Relaxed structures from a DFT study of interstitial W in GeSi (F-43m)

They can include metastable forms and reference structures, such as a clean host or a free molecule. Learned potentials proposed many of the starting structures, and made any amorphous part.

A periodic cell (Ge27Si27W), relaxed in HSE06:
55
Lattice="-8.3202 0 8.3202 0 8.3202 8.3202 -8.3202 8.3202 0" pbc="T T T"
Ge -0.02 0.037 0.016
Ge -2.776 2.775 0.004
Ge -5.573 5.534 0.054
Ge -2.757 0.029 2.752
Ge -0.015 2.771 2.774
Ge -2.777 5.548 2.779
Ge -5.549 8.317 2.773
Si -4.163 4.162 4.166
Si -6.938 6.934 4.158
Si -9.707 9.715 4.18
Ge -8.323 2.78 5.542
Ge -11.05 5.53 5.535
Ge -5.548 5.55 5.548
Ge -2.772 8.316 5.546
Ge -5.548 11.028 5.547
Ge -5.537 0.061 5.551
Ge -8.323 8.313 5.551
Ge -11.096 11.095 5.561
Ge -8.366 13.847 5.575
Si -6.931 4.165 6.935
Si -9.713 6.939 6.939
Si -4.157 6.935 6.938
Si -6.946 9.701 6.944
Si -12.471 9.714 6.954
Si -9.704 12.467 6.958
Ge -8.319 5.549 8.321
Ge -11.096 8.314 8.323
Ge -5.549 8.316 8.322
Ge -13.861 11.101 8.329
Ge -8.329 11.069 8.331
Ge -11.088 13.86 8.324
Si -9.711 4.175 9.708
Si -12.481 6.94 9.707
Si -6.934 6.939 9.713
Si -15.244 9.723 9.717
Si -9.706 9.691 9.712
Si -4.177 9.719 9.703
Si -12.454 12.471 9.713
Si -6.958 12.468 9.709
Si -9.705 15.249 9.706
Ge -5.525 5.526 11.047
Ge -8.317 8.312 11.101
Ge -11.086 11.071 11.09
Ge -5.557 11.096 11.096
Ge -8.326 13.86 11.092
Si -9.702 6.936 12.483
Si -12.471 9.7 12.47
Si -6.945 9.713 12.476
Si -15.263 12.452 12.465
Si -9.713 12.473 12.463
Si -12.448 15.296 12.455
W -13.867 13.842 13.873
Si -9.717 9.723 15.24
Si -12.478 12.456 15.266
Si -15.286 15.294 15.288

A periodic cell (Ge27Si27W, charge -1, net moment 1 μB), relaxed in HSE06:
55
Lattice="-8.3202 0 8.3202 0 8.3202 8.3202 -8.3202 8.3202 0" pbc="T T T"
Ge -5.573 5.545 0.041
Ge -0.009 2.767 2.773
Ge -5.553 8.312 2.771
Si -4.16 4.163 4.16
Si -6.943 6.93 4.155
Si -9.711 9.71 4.164
Ge -11.064 5.544 5.529
Ge -5.549 5.545 5.549
Ge -8.328 8.31 5.546
Ge -2.77 8.312 5.549
Ge -11.086 11.089 5.548
Ge -5.539 0.049 5.557
Ge -5.545 11.036 5.55
Ge -8.348 13.858 5.577
Si -6.939 4.165 6.94
Si -9.723 6.943 6.934
Si -4.154 6.929 6.942
Si -12.481 9.725 6.937
Si -6.938 9.692 6.934
Si -9.693 12.47 6.944
Ge -8.325 5.559 8.325
Ge -11.103 8.326 8.316
Ge -5.548 8.311 8.325
Ge -0.031 8.319 8.342
Ge -13.871 11.089 8.331
Ge -8.32 11.066 8.322
Ge -2.779 11.09 8.323
Ge -11.089 13.842 8.325
Si -9.711 4.17 9.708
Si -12.483 6.944 9.699
Si -6.933 6.942 9.725
Si -15.256 9.711 9.708
Si -9.704 9.696 9.713
Si -4.163 9.708 9.707
Si -12.471 12.468 9.72
Si -6.946 12.471 9.699
Si -9.709 15.239 9.705
Ge -5.523 5.536 11.06
Ge -11.094 5.556 11.095
Ge -8.307 8.326 11.115
Ge -11.093 11.068 11.097
Ge -5.547 11.088 11.087
Ge -8.329 13.845 11.09
Ge -11.071 16.634 11.068
Si -9.692 6.938 12.488
Si -12.481 9.693 12.479
Si -6.926 9.724 12.492
Si -15.264 12.454 12.466
Si -9.722 12.474 12.476
Si -12.463 15.347 12.466
Ge -8.331 11.09 13.871
W -13.865 13.852 13.872
Si -9.714 9.715 15.255
Si -12.475 12.463 15.269
Si -15.268 15.347 15.281

A periodic cell (Ge27Si27W, charge +4), relaxed in HSE06:
55
Lattice="-8.3202 0 8.3202 0 8.3202 8.3202 -8.3202 8.3202 0" pbc="T T T"
Ge -2.726 2.755 0.034
Ge -0.081 0.108 0.071
Ge -5.557 5.559 0.094
Ge -2.688 0.106 2.668
Ge -0.052 2.743 2.696
Ge -5.529 2.767 2.784
Ge -8.293 5.536 2.783
Ge -2.777 5.533 2.782
Ge -5.546 8.283 2.785
Si -4.154 4.152 4.156
Si -6.91 6.904 4.166
Si -9.676 9.702 4.208
Ge -5.54 0.045 5.536
Ge -2.78 2.767 5.526
Ge -5.536 5.517 5.538
Ge -10.975 5.558 5.521
Ge -0.079 5.557 5.55
Ge -8.295 8.282 5.529
Ge -5.542 10.94 5.538
Ge -8.292 2.768 5.551
Ge -2.779 8.283 5.551
Si -6.918 4.154 6.922
Si -4.165 6.905 6.913
Si -9.682 6.96 6.961
Si -12.443 9.694 6.951
Si -6.961 9.666 6.96
Si -9.709 12.433 6.95
Ge -5.545 2.77 8.295
Ge -8.294 5.532 8.3
Ge -2.78 5.539 8.294
Ge -11.07 8.32 8.328
Ge -5.529 8.284 8.295
Ge -8.317 11.071 8.319
Si -9.705 4.208 9.691
Si -12.438 6.959 9.714
Si -6.956 6.96 9.69
Si -15.183 9.702 9.72
Si -9.701 9.714 9.7
Si -4.208 9.713 9.669
Si -12.445 12.437 9.691
Si -6.95 12.432 9.713
Si -9.695 15.173 9.699
Ge -5.523 5.561 11.002
Ge -8.327 8.325 11.07
Ge -11.08 11.073 11.085
Si -9.708 6.96 12.44
Si -12.437 9.665 12.441
Si -6.952 9.697 12.446
Si -9.678 12.431 12.446
Si -12.364 15.239 12.42
Si -15.231 12.376 12.498
W -13.864 13.888 13.851
Si -9.726 9.713 15.189
Si -12.49 12.42 15.215
Si -15.311 15.236 15.338

A periodic cell (Ge27Si27W, charge -2), relaxed in HSE06:
55
Lattice="-8.3202 0 8.3202 0 8.3202 8.3202 -8.3202 8.3202 0" pbc="T T T"
Ge -5.562 5.551 0.042
Ge -5.56 8.307 2.776
Ge -8.336 11.073 2.772
Si -4.151 4.162 4.152
Si -6.938 6.92 4.157
Si -9.714 9.702 4.156
Ge -5.552 5.517 5.55
Ge -11.07 5.554 5.538
Ge -8.322 8.306 5.539
Ge -11.077 11.076 5.534
Ge -5.537 0.053 5.556
Ge -2.776 8.304 5.556
Ge -5.541 11.049 5.551
Ge -8.336 13.872 5.573
Si -4.159 6.916 6.939
Si -9.73 6.959 6.934
Si -12.495 9.744 6.927
Si -6.926 9.691 6.925
Si -9.686 12.471 6.925
Si -6.95 4.166 6.951
Ge -8.336 5.566 8.328
Ge -11.112 8.342 8.308
Ge -5.54 8.307 8.321
Ge -13.887 11.075 8.34
Ge -8.314 11.071 8.315
Ge -2.774 11.077 8.329
Ge -11.088 13.83 8.32
Ge -8.355 16.619 8.343
Si -9.711 4.169 9.709
Si -12.48 6.957 9.697
Si -6.938 6.957 9.725
Si -15.266 9.704 9.708
Si -9.707 9.708 9.711
Si -4.15 9.698 9.712
Si -12.487 12.471 9.72
Si -6.928 12.467 9.698
Si -9.707 15.23 9.703
Ge -5.539 5.543 11.058
Ge -11.087 5.56 11.091
Ge -8.304 8.341 11.118
Ge -11.102 11.076 11.102
Ge -5.534 11.069 11.086
Ge -8.325 13.834 11.091
Ge -11.064 16.603 11.066
Si -9.687 6.948 12.487
Si -12.489 9.69 12.487
Si -6.919 9.739 12.505
Si -15.27 12.458 12.453
Si -9.727 12.478 12.49
Si -12.484 15.37 12.472
Ge -8.341 11.08 13.885
W -13.864 13.85 13.871
Si -9.719 9.71 15.264
Si -12.459 12.472 15.279
Si -15.242 15.373 15.28

A periodic cell (Ge27Si27W, charge +3, net moment 1 μB), relaxed in HSE06:
55
Lattice="-8.3202 0 8.3202 0 8.3202 8.3202 -8.3202 8.3202 0" pbc="T T T"
Ge -0.066 0.116 0.061
Ge -5.571 5.556 0.084
Ge -2.696 0.117 2.688
Ge -5.532 2.764 2.782
Ge -8.301 5.538 2.776
Ge -2.773 5.529 2.776
Ge -5.543 8.288 2.778
Si -4.155 4.152 4.156
Si -6.915 6.91 4.162
Si -9.668 9.717 4.198
Ge -5.539 0.009 5.536
Ge -8.296 2.764 5.545
Ge -2.779 2.764 5.532
Ge -5.537 5.522 5.539
Ge -10.99 5.553 5.51
Ge -8.3 8.289 5.532
Ge -2.774 8.287 5.545
Ge -5.54 10.96 5.538
Ge -0.07 5.554 5.567
Si -6.919 4.152 6.921
Si -4.16 6.91 6.916
Si -12.452 9.683 6.943
Si -9.684 6.948 6.95
Si -6.953 9.671 6.954
Si -9.709 12.434 6.953
Ge -11.065 2.771 8.335
Ge -5.542 2.765 8.296
Ge -8.3 5.529 8.302
Ge -2.773 5.538 8.303
Ge -11.075 8.307 8.323
Ge -5.532 8.287 8.301
Ge -8.316 11.064 8.319
Si -9.702 4.192 9.693
Si -12.447 6.947 9.713
Si -6.949 6.946 9.689
Si -15.196 9.716 9.726
Si -9.699 9.699 9.698
Si -4.199 9.721 9.666
Si -12.443 12.435 9.689
Si -6.952 12.434 9.713
Si -9.697 15.199 9.699
Ge -8.342 2.769 11.048
Ge -5.506 5.558 11.008
Ge -8.322 8.309 11.075
Ge -11.078 11.064 11.082
Si -9.708 6.946 12.449
Si -12.443 9.671 12.446
Si -9.682 12.434 12.444
Si -12.349 15.226 12.381
Si -6.944 9.685 12.453
Si -15.231 12.403 12.493
W -13.858 13.895 13.858
Si -9.73 9.722 15.199
Si -12.49 12.43 15.221
Si -15.342 15.225 15.359

A periodic cell (Ge27Si27W, charge +2), relaxed in HSE06:
55
Lattice="-8.3202 0 8.3202 0 8.3202 8.3202 -8.3202 8.3202 0" pbc="T T T"
Ge -5.599 5.551 0.074
Ge -2.71 0.134 2.714
Ge -5.541 2.76 2.784
Ge -8.31 5.544 2.765
Ge -2.773 5.529 2.774
Ge -5.541 8.294 2.771
Si -4.156 4.152 4.157
Si -6.918 6.916 4.157
Si -9.66 9.739 4.194
Ge -8.294 2.761 5.536
Ge -2.781 2.762 5.541
Ge -10.997 5.545 5.487
Ge -5.537 5.528 5.54
Ge -8.304 8.293 5.533
Ge -2.769 8.292 5.544
Ge -5.539 10.979 5.536
Ge -0.075 5.545 5.599
Si -6.918 4.15 6.92
Si -9.687 6.933 6.936
Si -4.153 6.914 6.922
Si -12.461 9.667 6.934
Si -6.944 9.674 6.947
Si -9.713 12.431 6.965
Ge -11.088 2.794 8.317
Ge -5.533 2.761 8.296
Ge -8.304 5.529 8.302
Ge -11.081 8.288 8.316
Ge -5.533 8.291 8.305
Ge -8.318 11.05 8.322
Ge -11.079 13.864 8.315
Ge -8.371 0.139 8.372
Si -9.702 4.184 9.695
Si -12.462 6.93 9.708
Si -6.937 6.93 9.687
Si -15.203 9.739 9.737
Si -9.696 9.673 9.697
Si -4.193 9.733 9.665
Si -12.428 12.431 9.682
Si -6.962 12.434 9.714
Si -9.697 15.24 9.703
Ge -5.475 5.547 10.996
Ge -8.316 2.803 11.079
Ge -8.314 8.288 11.082
Ge -11.071 11.049 11.076
Si -12.329 15.195 12.335
Si -9.681 12.434 12.433
Si -9.706 6.93 12.462
Si -12.448 9.675 12.451
Si -6.934 9.667 12.464
Si -15.219 12.449 12.492
W -13.858 13.902 13.859
Ge -13.861 16.6 13.864
Si -9.736 9.739 15.205
Si -12.492 12.453 15.214
Si -15.389 15.202 15.386

A periodic cell (Ge27Si27W, charge +2, net moment 2 μB), relaxed in DD-RSH-CAM:
55
Lattice="-8.3202 0 8.3202 0 8.3202 8.3202 -8.3202 8.3202 0" pbc="T T T"
Ge -2.753 2.768 0.028
Ge -0.063 0.075 0.051
Ge -5.57 5.56 0.07
Ge -2.728 0.074 2.717
Ge -0.042 2.759 2.732
Ge -5.546 2.778 2.785
Ge -8.316 5.544 2.78
Ge -2.782 5.545 2.785
Ge -5.555 8.302 2.783
Si -4.164 4.166 4.166
Si -6.931 6.925 4.168
Si -9.696 9.719 4.195
Ge -2.781 2.778 5.547
Ge -5.548 5.538 5.55
Ge -11.025 5.555 5.531
Ge -8.317 8.303 5.544
Ge -5.552 10.985 5.547
Ge -5.548 0.044 5.552
Ge -8.313 2.777 5.553
Ge -0.052 5.554 5.566
Ge -2.78 8.301 5.555
Si -6.931 4.166 6.934
Si -4.165 6.924 6.932
Si -9.702 6.955 6.955
Si -12.462 9.711 6.955
Si -6.959 9.684 6.959
Si -9.709 12.459 6.958
Ge -5.55 2.778 8.316
Ge -8.312 5.544 8.316
Ge -2.78 5.543 8.318
Ge -11.089 8.321 8.33
Ge -5.543 8.301 8.317
Ge -8.326 11.075 8.329
Si -9.715 4.201 9.704
Si -12.464 6.955 9.716
Si -6.95 6.953 9.708
Si -15.221 9.717 9.721
Si -9.708 9.708 9.711
Si -4.198 9.724 9.692
Si -12.46 12.459 9.71
Si -6.957 12.458 9.714
Si -9.709 15.225 9.71
Ge -5.529 5.556 11.046
Ge -8.325 8.321 11.092
Ge -11.089 11.075 11.094
Si -12.402 15.288 12.436
Si -9.71 6.953 12.468
Si -12.46 9.684 12.461
Si -6.952 9.712 12.467
Si -15.263 12.402 12.478
Si -9.701 12.458 12.461
W -13.869 13.861 13.869
Si -9.729 9.726 15.222
Si -12.482 12.434 15.252
Si -15.311 15.291 15.33

A periodic cell (Ge27Si27W, charge +1, net moment 1 μB), relaxed in DD-RSH-CAM:
55
Lattice="-8.3202 0 8.3202 0 8.3202 8.3202 -8.3202 8.3202 0" pbc="T T T"
Ge -5.581 5.54 0.049
Ge -2.725 0.082 2.729
Ge -2.77 5.535 2.77
Ge -5.54 8.295 2.767
Si -4.154 4.154 4.155
Si -6.924 6.918 4.153
Si -9.675 9.728 4.183
Ge -11.024 5.535 5.502
Ge -5.537 5.531 5.539
Ge -13.859 8.316 5.543
Ge -8.309 8.297 5.536
Ge -2.766 8.294 5.54
Ge -5.538 10.99 5.538
Ge -11.092 11.087 5.547
Ge -0.047 5.534 5.582
Si -6.921 4.153 6.922
Si -9.697 6.929 6.93
Si -4.15 6.917 6.926
Si -12.461 9.684 6.934
Si -6.941 9.679 6.943
Si -9.7 12.45 6.958
Ge -11.082 2.773 8.318
Ge -8.306 5.534 8.306
Ge -11.083 8.294 8.313
Ge -5.536 8.294 8.31
Ge -13.85 11.085 8.303
Ge -8.318 11.054 8.321
Ge -11.078 13.856 8.318
Ge -8.355 0.082 8.353
Si -9.701 4.176 9.696
Si -12.467 6.929 9.699
Si -6.929 6.925 9.698
Si -15.214 9.725 9.719
Si -9.695 9.676 9.7
Si -4.183 9.723 9.679
Si -12.437 12.447 9.693
Si -6.956 12.451 9.702
Si -9.699 15.246 9.701
Ge -5.488 5.536 11.025
Ge -8.319 2.778 11.074
Ge -8.309 8.292 11.087
Ge -11.074 11.054 11.079
Ge -5.545 11.086 11.094
Ge -8.315 13.858 11.082
Si -9.693 12.451 12.441
Si -12.385 15.255 12.393
Si -9.697 6.926 12.468
Si -12.453 9.679 12.454
Si -6.933 9.685 12.464
Si -15.24 12.438 12.473
Ge -8.303 11.085 13.852
W -13.856 13.844 13.86
Si -9.72 9.725 15.214
Si -12.475 12.443 15.239
Si -15.33 15.26 15.328

A periodic cell (Ge27Si27W), relaxed in DD-RSH-CAM:
55
Lattice="-8.3202 0 8.3202 0 8.3202 8.3202 -8.3202 8.3202 0" pbc="T T T"
Ge -0.03 0.041 0.025
Ge -2.772 2.766 0.006
Ge -5.575 5.534 0.047
Ge -2.748 0.033 2.744
Ge -0.015 2.763 2.769
Ge -5.545 8.313 2.776
Si -4.161 4.168 4.162
Si -6.935 6.935 4.163
Si -9.71 9.719 4.187
Ge -8.317 2.781 5.538
Ge -11.057 5.532 5.532
Ge -2.775 8.312 5.543
Ge -5.548 11.033 5.548
Ge -5.539 0.058 5.552
Ge -5.547 5.546 5.551
Ge -8.322 8.312 5.553
Ge -11.101 11.098 5.563
Ge -8.357 13.847 5.576
Si -6.935 4.17 6.938
Si -9.718 6.939 6.935
Si -4.16 6.936 6.936
Si -6.943 9.704 6.942
Si -12.467 9.708 6.954
Si -9.701 12.468 6.956
Ge -8.322 5.555 8.323
Ge -11.093 8.31 8.327
Ge -5.553 8.313 8.322
Ge -13.857 11.1 8.321
Ge -8.325 11.07 8.327
Ge -11.095 13.854 8.319
Si -9.711 4.176 9.708
Si -12.484 6.939 9.702
Si -6.931 6.937 9.718
Si -15.234 9.723 9.714
Si -9.706 9.696 9.712
Si -4.185 9.721 9.705
Si -12.458 12.47 9.714
Si -6.957 12.469 9.707
Si -9.706 15.235 9.704
Ge -11.095 5.555 11.097
Ge -8.319 8.308 11.099
Ge -11.09 11.071 11.093
Ge -5.56 11.097 11.102
Ge -13.842 13.847 11.055
Ge -8.321 13.856 11.099
Si -12.444 15.306 12.45
Si -9.697 6.935 12.487
Si -12.474 9.704 12.474
Si -6.946 9.706 12.474
Si -15.266 12.449 12.463
Si -9.716 12.473 12.464
W -13.866 13.845 13.874
Si -9.715 9.725 15.23
Si -12.475 12.454 15.27
Si -15.291 15.305 15.293

A periodic cell (Ge27Si27W, charge -1, net moment 1 μB), relaxed in DD-RSH-CAM:
55
Lattice="-8.3202 0 8.3202 0 8.3202 8.3202 -8.3202 8.3202 0" pbc="T T T"
Ge -5.571 5.545 0.037
Ge -0.012 2.756 2.768
Ge -5.551 8.311 2.775
Si -4.155 4.167 4.157
Si -6.938 6.929 4.159
Si -9.713 9.711 4.171
Ge -11.068 5.543 5.53
Ge -5.549 5.536 5.548
Ge -8.324 8.31 5.548
Ge -2.775 8.309 5.549
Ge -5.539 0.046 5.558
Ge -5.546 11.045 5.551
Ge -11.091 11.089 5.551
Ge -8.344 13.858 5.576
Si -6.94 4.168 6.943
Si -9.724 6.945 6.932
Si -4.161 6.928 6.938
Si -12.479 9.72 6.939
Si -6.936 9.699 6.934
Si -9.694 12.47 6.943
Ge -8.327 5.559 8.326
Ge -11.1 8.323 8.318
Ge -5.549 8.311 8.323
Ge -0.037 8.324 8.348
Ge -13.868 11.088 8.327
Ge -8.319 11.07 8.322
Ge -2.772 11.081 8.326
Ge -11.095 13.841 8.32
Si -9.711 4.171 9.709
Si -12.484 6.945 9.697
Si -6.93 6.94 9.724
Si -15.248 9.711 9.706
Si -9.705 9.7 9.713
Si -4.171 9.713 9.708
Si -12.472 12.469 9.719
Si -6.943 12.47 9.7
Si -9.71 15.229 9.706
Ge -11.091 5.561 11.094
Ge -8.309 8.32 11.108
Ge -2.747 8.32 11.063
Ge -11.096 11.07 11.098
Ge -5.55 11.086 11.096
Ge -8.323 13.844 11.095
Ge -13.844 13.855 11.065
Si -9.689 6.941 12.49
Si -12.483 9.698 12.482
Si -6.932 9.716 12.491
Si -15.272 12.454 12.459
Si -9.722 12.474 12.475
Si -12.458 15.351 12.46
Ge -8.325 11.091 13.869
W -13.865 13.853 13.873
Si -9.712 9.715 15.245
Si -12.468 12.462 15.275
Si -15.274 15.351 15.286

A periodic cell (Ge27Si27W, charge +4), relaxed in DD-RSH-CAM:
55
Lattice="-8.3202 0 8.3202 0 8.3202 8.3202 -8.3202 8.3202 0" pbc="T T T"
Ge -2.726 2.758 0.034
Ge -0.078 0.107 0.068
Ge -5.554 5.557 0.092
Ge -2.692 0.105 2.67
Ge -0.052 2.746 2.695
Ge -5.531 2.767 2.784
Ge -8.292 5.535 2.782
Ge -2.779 5.537 2.783
Ge -5.545 8.282 2.786
Si -4.153 4.15 4.155
Si -6.91 6.902 4.166
Si -9.674 9.701 4.207
Ge -5.54 0.043 5.536
Ge -8.292 2.768 5.55
Ge -2.78 2.767 5.528
Ge -5.536 5.514 5.538
Ge -10.978 5.556 5.523
Ge -0.076 5.555 5.547
Ge -8.295 8.281 5.53
Ge -2.779 8.281 5.55
Ge -5.542 10.94 5.539
Si -6.919 4.151 6.923
Si -4.165 6.903 6.912
Si -12.446 9.691 6.948
Si -9.707 12.435 6.947
Si -9.685 6.959 6.96
Si -6.962 9.666 6.96
Ge -5.543 2.769 8.294
Ge -8.292 5.536 8.298
Ge -2.779 5.539 8.294
Ge -11.07 8.323 8.329
Ge -5.53 8.283 8.294
Ge -8.317 11.073 8.319
Si -9.705 4.212 9.691
Si -12.439 6.959 9.711
Si -6.955 6.96 9.693
Si -15.183 9.701 9.72
Si -9.702 9.717 9.7
Si -4.209 9.713 9.668
Si -12.448 12.44 9.693
Si -6.947 12.433 9.711
Si -9.694 15.174 9.699
Ge -5.526 5.56 11.005
Ge -8.328 8.328 11.069
Ge -11.081 11.075 11.087
Si -9.705 6.96 12.441
Si -12.437 9.666 12.442
Si -6.95 9.694 12.448
Si -9.679 12.432 12.448
Si -12.366 15.24 12.421
Si -15.231 12.376 12.498
W -13.864 13.886 13.851
Si -9.727 9.713 15.189
Si -12.49 12.42 15.215
Si -15.309 15.236 15.336

A periodic cell (Ge27Si27W, charge -2), relaxed in DD-RSH-CAM:
55
Lattice="-8.3202 0 8.3202 0 8.3202 8.3202 -8.3202 8.3202 0" pbc="T T T"
Ge -5.56 5.551 0.039
Ge -5.555 8.305 2.775
Ge -8.338 11.066 2.766
Si -4.154 4.164 4.154
Si -6.937 6.926 4.159
Si -9.715 9.705 4.161
Ge -5.55 5.524 5.549
Ge -11.074 5.554 5.537
Ge -8.322 8.306 5.544
Ge -11.082 11.078 5.538
Ge -5.538 0.049 5.557
Ge -2.775 8.305 5.55
Ge -5.542 11.063 5.552
Ge -8.333 13.871 5.571
Si -6.945 4.168 6.945
Si -4.16 6.925 6.937
Si -9.731 6.955 6.935
Si -12.492 9.739 6.929
Si -6.924 9.698 6.923
Si -9.685 12.471 6.926
Ge -8.332 5.56 8.324
Ge -11.109 8.339 8.309
Ge -5.546 8.306 8.323
Ge -13.886 11.074 8.335
Ge -8.312 11.072 8.314
Ge -2.768 11.071 8.333
Ge -11.095 13.827 8.316
Ge -8.361 16.619 8.347
Si -9.711 4.173 9.71
Si -12.477 6.954 9.694
Si -6.941 6.951 9.726
Si -15.262 9.701 9.705
Si -9.706 9.711 9.712
Si -4.153 9.698 9.712
Si -12.488 12.469 9.722
Si -6.928 12.467 9.697
Si -9.708 15.218 9.702
Ge -5.54 5.542 11.063
Ge -11.09 5.558 11.095
Ge -8.304 8.338 11.117
Ge -11.104 11.073 11.105
Ge -5.534 11.069 11.088
Ge -8.32 13.831 11.097
Ge -11.058 16.607 11.063
Si -15.282 12.462 12.447
Si -9.684 6.946 12.485
Si -12.494 9.696 12.491
Si -6.921 9.736 12.504
Si -9.729 12.476 12.489
Si -12.48 15.374 12.466
Ge -8.338 11.08 13.884
W -13.864 13.852 13.873
Si -9.718 9.709 15.259
Si -12.451 12.476 15.287
Si -15.248 15.375 15.286

A periodic cell (Ge27Si27W, charge +3, net moment 1 μB), relaxed in DD-RSH-CAM:
55
Lattice="-8.3202 0 8.3202 0 8.3202 8.3202 -8.3202 8.3202 0" pbc="T T T"
Ge -0.064 0.116 0.058
Ge -5.568 5.555 0.082
Ge -2.698 0.117 2.69
Ge -5.534 2.764 2.783
Ge -8.301 5.537 2.775
Ge -2.774 5.532 2.777
Ge -5.542 8.287 2.779
Si -4.154 4.15 4.155
Si -6.914 6.908 4.162
Si -9.666 9.716 4.199
Ge -5.539 0.009 5.536
Ge -8.295 2.763 5.544
Ge -2.779 2.764 5.533
Ge -5.537 5.519 5.539
Ge -10.993 5.552 5.512
Ge -8.299 8.287 5.533
Ge -2.775 8.286 5.545
Ge -5.54 10.96 5.538
Ge -0.067 5.553 5.564
Si -6.92 4.15 6.922
Si -9.686 6.948 6.95
Si -4.16 6.908 6.916
Si -12.454 9.68 6.94
Si -6.953 9.671 6.953
Si -9.708 12.435 6.951
Ge -11.065 2.773 8.336
Ge -5.54 2.765 8.295
Ge -8.299 5.532 8.301
Ge -2.773 5.537 8.303
Ge -11.074 8.31 8.324
Ge -5.533 8.286 8.299
Ge -8.316 11.066 8.319
Si -9.702 4.195 9.693
Si -12.447 6.947 9.71
Si -6.948 6.946 9.691
Si -15.195 9.715 9.727
Si -9.699 9.702 9.698
Si -4.2 9.72 9.665
Si -12.446 12.437 9.691
Si -6.95 12.435 9.712
Si -9.697 15.2 9.7
Ge -8.343 2.771 11.047
Ge -5.509 5.557 11.01
Ge -8.323 8.312 11.074
Ge -11.079 11.066 11.083
Si -9.705 6.946 12.449
Si -12.444 9.671 12.446
Si -9.683 12.435 12.446
Si -12.352 15.228 12.384
Si -6.942 9.682 12.455
Si -15.23 12.402 12.493
W -13.858 13.892 13.858
Si -9.732 9.721 15.198
Si -12.49 12.428 15.221
Si -15.339 15.227 15.356

A periodic cell (Ge27Si27W, charge +2), relaxed in DD-RSH-CAM:
55
Lattice="-8.3202 0 8.3202 0 8.3202 8.3202 -8.3202 8.3202 0" pbc="T T T"
Ge -5.596 5.55 0.072
Ge -2.711 0.138 2.716
Ge -5.543 2.76 2.785
Ge -2.773 5.532 2.774
Ge -5.54 8.292 2.773
Si -4.156 4.15 4.156
Si -6.917 6.914 4.157
Si -9.657 9.739 4.196
Ge -8.294 2.761 5.535
Ge -2.782 2.762 5.543
Ge -11 5.544 5.49
Ge -5.537 5.526 5.54
Ge -8.303 8.292 5.534
Ge -2.77 8.29 5.543
Ge -5.54 10.977 5.536
Ge -0.072 5.544 5.596
Si -6.919 4.149 6.921
Si -9.69 6.934 6.936
Si -4.153 6.912 6.922
Si -12.463 9.665 6.932
Si -6.944 9.674 6.947
Si -9.711 12.431 6.963
Ge -11.088 2.794 8.318
Ge -5.532 2.761 8.294
Ge -8.303 5.531 8.302
Ge -11.081 8.291 8.317
Ge -5.534 8.289 8.304
Ge -8.318 11.05 8.321
Ge -11.079 13.863 8.316
Ge -8.369 0.142 8.37
Si -9.702 4.186 9.694
Si -12.462 6.931 9.706
Si -6.937 6.93 9.689
Si -15.2 9.739 9.739
Si -9.696 9.675 9.698
Si -4.196 9.733 9.663
Si -12.43 12.431 9.684
Si -6.96 12.434 9.713
Si -9.697 15.242 9.703
Ge -5.477 5.546 10.998
Ge -8.317 2.804 11.078
Ge -8.314 8.29 11.082
Ge -11.072 11.05 11.077
Ge -8.31 13.864 11.085
Si -12.333 15.199 12.339
Si -9.682 12.435 12.435
Si -9.704 6.93 12.462
Si -12.448 9.675 12.451
Si -6.932 9.664 12.467
Si -15.219 12.447 12.491
W -13.858 13.898 13.859
Ge -13.861 16.601 13.864
Si -9.738 9.739 15.203
Si -12.493 12.45 15.214
Si -15.385 15.205 15.383
